Relaxed structures: In3GaSbPAs2

In In3GaSbPAs2, every Ga atom was replaced by B or Al. Each began in the structure of In3GaSbPAs2, and the atoms and the lattice relaxed within its symmetry.

In3GaSbPAs2 (Cm), relaxed in HISS (our DFT code):
{"group": "Cm", "cell": {"a": 14.1, "b": 4.252, "c": 7.382, "beta": 99.78}, "sites": [["As", "2a", 0.1953, 0, 0.0821], ["As", "2a", 0.4282, 0.5, 0.3139], ["Ga", "2a", 0.2506, 0.5, 0.2573], ["In", "2a", 0.0043, 0.5, 0.4828], ["In", "2a", 0.0067, 0, 0.0226], ["In", "2a", 0.239, 0, 0.7384], ["P", "2a", 0.1874, 0.5, 0.5426], ["Sb", "2a", 0.4384, 0, 0.8104]]}

In3GaSbPAs2 (Cm), relaxed in HSE06 (our DFT code):
{"group": "Cm", "cell": {"a": 14.198, "b": 4.282, "c": 7.436, "beta": 99.76}, "sites": [["As", "2a", 0.1952, 0, 0.0817], ["As", "2a", 0.4282, 0.5, 0.3143], ["Ga", "2a", 0.2504, 0.5, 0.2569], ["In", "2a", 0.0045, 0.5, 0.483], ["In", "2a", 0.0067, 0, 0.0231], ["In", "2a", 0.2391, 0, 0.738], ["P", "2a", 0.1875, 0.5, 0.5424], ["Sb", "2a", 0.4385, 0, 0.8106]]}

In3BSbPAs2 (Cm), relaxed in PBEsol (our DFT code):
{"group": "Cm", "cell": {"a": 13.578, "b": 4.063, "c": 7.221, "beta": 98.29}, "sites": [["As", "2a", 0.2061, 0, 0.1156], ["As", "2a", 0.4048, 0.5, 0.3102], ["B", "2a", 0.2507, 0.5, 0.2677], ["In", "2a", 0.0022, 0.5, 0.4662], ["In", "2a", 0.0122, 0, 0.0425], ["In", "2a", 0.2381, 0, 0.7341], ["P", "2a", 0.1911, 0.5, 0.5036], ["Sb", "2a", 0.4447, 0, 0.81]]}

In3BSbPAs2 (Cm), relaxed in HISS (our DFT code):
{"group": "Cm", "cell": {"a": 13.523, "b": 4.093, "c": 7.167, "beta": 98.49}, "sites": [["As", "2a", 0.2044, 0, 0.1123], ["As", "2a", 0.4066, 0.5, 0.3111], ["B", "2a", 0.2517, 0.5, 0.2685], ["In", "2a", 0.0008, 0.5, 0.4672], ["In", "2a", 0.0104, 0, 0.0384], ["In", "2a", 0.2401, 0, 0.7333], ["P", "2a", 0.1905, 0.5, 0.5069], ["Sb", "2a", 0.4454, 0, 0.8123]]}

In3BSbPAs2 (Cm), relaxed in HSE06 (our DFT code):
{"group": "Cm", "cell": {"a": 13.604, "b": 4.113, "c": 7.217, "beta": 98.41}, "sites": [["As", "2a", 0.2049, 0, 0.1134], ["As", "2a", 0.4058, 0.5, 0.3111], ["B", "2a", 0.2514, 0.5, 0.2687], ["In", "2a", 0.001, 0.5, 0.4666], ["In", "2a", 0.0108, 0, 0.0394], ["In", "2a", 0.24, 0, 0.7332], ["P", "2a", 0.1906, 0.5, 0.5056], ["Sb", "2a", 0.4456, 0, 0.812]]}

In3AlSbPAs2 (Cm), relaxed in PBEsol (our DFT code):
{"group": "Cm", "cell": {"a": 14.138, "b": 4.267, "c": 7.395, "beta": 99.83}, "sites": [["Al", "2a", 0.2497, 0.5, 0.2562], ["As", "2a", 0.1963, 0, 0.0826], ["As", "2a", 0.4272, 0.5, 0.3143], ["In", "2a", 0.0046, 0.5, 0.4822], ["In", "2a", 0.0073, 0, 0.024], ["In", "2a", 0.2387, 0, 0.738], ["P", "2a", 0.1877, 0.5, 0.5419], ["Sb", "2a", 0.4385, 0, 0.8107]]}

In3AlSbPAs2 (Cm), relaxed in HISS (our DFT code):
{"group": "Cm", "cell": {"a": 14.098, "b": 4.254, "c": 7.375, "beta": 99.82}, "sites": [["Al", "2a", 0.2501, 0.5, 0.2566], ["As", "2a", 0.1958, 0, 0.0824], ["As", "2a", 0.4279, 0.5, 0.3138], ["In", "2a", 0.0043, 0.5, 0.4827], ["In", "2a", 0.007, 0, 0.0228], ["In", "2a", 0.2389, 0, 0.7385], ["P", "2a", 0.1875, 0.5, 0.5426], ["Sb", "2a", 0.4384, 0, 0.8106]]}

In3AlSbPAs2 (Cm), relaxed in HSE06 (our DFT code):
{"group": "Cm", "cell": {"a": 14.181, "b": 4.281, "c": 7.42, "beta": 99.81}, "sites": [["Al", "2a", 0.2499, 0.5, 0.2567], ["As", "2a", 0.1961, 0, 0.083], ["As", "2a", 0.4274, 0.5, 0.3138], ["In", "2a", 0.0043, 0.5, 0.4823], ["In", "2a", 0.0071, 0, 0.0232], ["In", "2a", 0.2391, 0, 0.7383], ["P", "2a", 0.1875, 0.5, 0.5419], ["Sb", "2a", 0.4386, 0, 0.8107]]}

In3AlSbPAs2 (Cm), relaxed in LDA (CP2K):
{"group": "Cm", "cell": {"a": 14.037, "b": 4.238, "c": 7.342, "beta": 99.85}, "sites": [["Al", "2a", 0.2497, 0.5, 0.2561], ["As", "2a", 0.1962, 0, 0.0829], ["As", "2a", 0.4272, 0.5, 0.3141], ["In", "2a", 0.0046, 0.5, 0.4826], ["In", "2a", 0.007, 0, 0.0232], ["In", "2a", 0.2389, 0, 0.7386], ["P", "2a", 0.1878, 0.5, 0.542], ["Sb", "2a", 0.4385, 0, 0.8105]]}
